Relaxed structures: CoPtCuAl5

Films of CoPtCuAl5 with (110) faces were cut to different thicknesses. Each has the bulk's composition, and bare surfaces. The in-plane lattice was held at the bulk's, and all atoms relaxed.

The (110) surface of CoPtCuAl5 (P4mm), 4.0 Å film, spin-polarized, relaxed in r2SCAN:
16
Lattice="13.5055 0 0 0 4.0442 0 0 0 15" pbc="T T F"
Al 8.746 0 6.278
Al 11.516 0 6.282
Al 1.119 0 6.542
Al 5.657 0 6.516
Pt 7.294 2.022 6.479
Co 10.169 2.022 6.609
Cu 12.92 2.022 6.583
Al 3.354 2.022 6.651
Al 3.354 0 8.349
Co 10.169 0 8.391
Cu 12.92 0 8.417
Pt 7.294 0 8.521
Al 1.119 2.022 8.458
Al 5.657 2.022 8.484
Al 8.746 2.022 8.722
Al 11.516 2.022 8.718

The (110) surface of CoPtCuAl5 (P4mm), 4.0 Å film, spin-polarized, relaxed in PBEsol:
16
Lattice="13.7145 0 0 0 3.9999 0 0 0 15" pbc="T T F"
Al 8.951 0 6.279
Al 11.619 0 6.301
Al 1.092 0 6.538
Al 5.817 0 6.478
Pt 7.447 2 6.486
Al 3.393 2 6.616
Co 10.324 2 6.601
Cu 13.07 2 6.605
Al 3.393 0 8.384
Co 10.324 0 8.399
Cu 13.07 0 8.395
Pt 7.447 0 8.514
Al 1.092 2 8.462
Al 5.817 2 8.522
Al 8.951 2 8.721
Al 11.619 2 8.699

The (110) surface of CoPtCuAl5 (P4mm), 6.0 Å film, spin-polarized, relaxed in r2SCAN:
24
Lattice="13.5055 0 0 0 4.0442 0 0 0 17.0001" pbc="T T F"
Al 8.719 0 6.282
Al 5.585 0 6.414
Al 11.533 0 6.392
Al 1.201 0 6.536
Pt 7.194 2.022 6.498
Co 10.16 2.022 6.472
Al 3.363 2.022 6.562
Cu 13.039 2.022 6.597
Al 3.412 0 8.5
Pt 7.206 0 8.5
Co 10.147 0 8.5
Cu 13.005 0 8.5
Al 1.203 2.022 8.5
Al 5.524 2.022 8.5
Al 8.78 2.022 8.5
Al 11.457 2.022 8.5
Al 3.363 2.022 10.438
Cu 13.039 2.022 10.403
Al 1.201 0 10.464
Pt 7.194 2.022 10.502
Co 10.16 2.022 10.529
Al 5.585 0 10.586
Al 11.533 0 10.608
Al 8.719 0 10.718

The (110) surface of CoPtCuAl5 (P4mm), 6.0 Å film, spin-polarized, relaxed in PBEsol:
24
Lattice="13.7145 0 0 0 3.9999 0 0 0 17.0001" pbc="T T F"
Al 8.928 0 6.235
Al 5.777 0 6.355
Al 11.64 0 6.353
Al 1.129 0 6.496
Al 3.427 2 6.539
Pt 7.383 2 6.505
Co 10.322 2 6.543
Cu 13.162 2 6.607
Al 3.452 0 8.5
Pt 7.31 0 8.5
Co 10.292 0 8.5
Cu 13.172 0 8.5
Al 1.191 2 8.5
Al 5.652 2 8.5
Al 8.942 2 8.5
Al 11.601 2 8.5
Cu 13.162 2 10.393
Al 1.129 0 10.504
Al 3.427 2 10.461
Pt 7.383 2 10.495
Co 10.322 2 10.457
Al 5.777 0 10.646
Al 11.64 0 10.647
Al 8.928 0 10.765

The (110) surface of CoPtCuAl5 (P4mm), 8.0 Å film, spin-polarized, relaxed in r2SCAN:
32
Lattice="13.5055 0 0 0 4.0442 0 0 0 19.0001" pbc="T T F"
Al 5.608 0 6.297
Al 8.718 0 6.287
Al 11.554 0 6.393
Al 1.235 0 6.511
Al 3.337 2.022 6.492
Pt 7.21 2.022 6.504
Co 10.184 2.022 6.466
Cu 13.059 2.022 6.573
Al 3.346 0 8.433
Al 5.414 2.022 8.403
Pt 7.1 0 8.53
Co 10.166 0 8.476
Cu 13.086 0 8.515
Al 1.249 2.022 8.496
Al 8.785 2.022 8.459
Al 11.499 2.022 8.488
Al 1.249 0 10.504
Al 8.785 0 10.541
Al 11.499 0 10.512
Pt 7.1 2.022 10.47
Co 10.166 2.022 10.524
Cu 13.086 2.022 10.485
Al 5.414 0 10.597
Al 3.346 2.022 10.567
Cu 13.059 0 12.427
Al 3.337 0 12.508
Pt 7.21 0 12.496
Co 10.184 0 12.534
Al 1.235 2.022 12.489
Al 11.554 2.022 12.607
Al 5.608 2.022 12.703
Al 8.718 2.022 12.713

The (110) surface of CoPtCuAl5 (P4mm), 8.0 Å film, spin-polarized, relaxed in PBEsol:
32
Lattice="13.7145 0 0 0 3.9999 0 0 0 19.0001" pbc="T T F"
Al 5.794 0 6.224
Al 8.922 0 6.247
Al 11.657 0 6.367
Al 1.213 0 6.469
Al 3.409 2 6.451
Pt 7.385 2 6.513
Co 10.338 2 6.588
Cu 13.203 2 6.603
Al 5.512 2 8.379
Al 3.39 0 8.451
Pt 7.177 0 8.528
Co 10.303 0 8.506
Cu 13.296 0 8.518
Al 1.259 2 8.488
Al 8.909 2 8.488
Al 11.663 2 8.516
Al 1.259 0 10.512
Al 8.909 0 10.512
Al 11.663 0 10.484
Al 3.39 2 10.549
Pt 7.177 2 10.472
Co 10.303 2 10.494
Cu 13.296 2 10.482
Al 5.512 0 10.621
Co 10.338 0 12.413
Cu 13.203 0 12.397
Al 3.409 0 12.549
Pt 7.385 0 12.487
Al 1.213 2 12.531
Al 11.657 2 12.633
Al 5.794 2 12.776
Al 8.922 2 12.754

The (110) surface of CoPtCuAl5 (P4mm), 10.0 Å film, spin-polarized, relaxed in r2SCAN:
40
Lattice="13.5055 0 0 0 4.0442 0 0 0 21.0002" pbc="T T F"
Al 5.602 0 6.331
Al 8.727 0 6.302
Al 11.581 0 6.373
Al 1.248 0 6.485
Al 3.306 2.022 6.476
Pt 7.205 2.022 6.516
Co 10.201 2.022 6.45
Cu 13.075 2.022 6.544
Al 3.331 0 8.424
Al 5.397 2.022 8.376
Co 10.194 0 8.468
Cu 13.103 0 8.506
Al 1.251 2.022 8.486
Al 8.798 2.022 8.452
Al 11.532 2.022 8.469
Pt 7.111 0 8.552
Al 1.262 0 10.5
Al 5.302 0 10.5
Al 8.81 0 10.5
Al 11.541 0 10.5
Al 3.278 2.022 10.5
Pt 7.043 2.022 10.5
Co 10.194 2.022 10.5
Cu 13.125 2.022 10.5
Pt 7.111 0 12.448
Co 10.194 0 12.532
Cu 13.103 0 12.494
Al 1.251 2.022 12.514
Al 8.798 2.022 12.548
Al 11.532 2.022 12.531
Al 3.331 0 12.577
Al 5.397 2.022 12.624
Al 1.248 0 14.515
Al 3.306 2.022 14.524
Pt 7.205 2.022 14.484
Co 10.201 2.022 14.55
Cu 13.075 2.022 14.456
Al 11.581 0 14.627
Al 5.602 0 14.669
Al 8.727 0 14.699

The (110) surface of CoPtCuAl5 (P4mm), 10.0 Å film, spin-polarized, relaxed in PBEsol:
40
Lattice="13.7145 0 0 0 3.9999 0 0 0 21.0002" pbc="T T F"
Al 5.792 0 6.237
Al 8.94 0 6.262
Al 1.214 0 6.442
Al 11.68 0 6.37
Al 3.406 2 6.41
Pt 7.398 2 6.521
Co 10.353 2 6.6
Cu 13.209 2 6.591
Al 5.5 2 8.312
Al 3.397 0 8.377
Al 1.267 2 8.445
Pt 7.193 0 8.547
Co 10.332 0 8.54
Cu 13.308 0 8.501
Al 8.916 2 8.497
Al 11.698 2 8.516
Al 1.275 0 10.5
Al 5.372 0 10.5
Al 8.9 0 10.5
Al 11.727 0 10.5
Al 3.326 2 10.5
Pt 7.076 2 10.5
Co 10.331 2 10.5
Cu 13.366 2 10.5
Pt 7.193 0 12.453
Co 10.332 0 12.46
Cu 13.308 0 12.499
Al 8.916 2 12.504
Al 11.698 2 12.485
Al 3.397 0 12.623
Al 1.267 2 12.555
Al 5.5 2 12.688
Co 10.353 2 14.4
Cu 13.209 2 14.409
Pt 7.398 2 14.479
Al 1.214 0 14.558
Al 11.68 0 14.63
Al 3.406 2 14.59
Al 8.94 0 14.739
Al 5.792 0 14.764
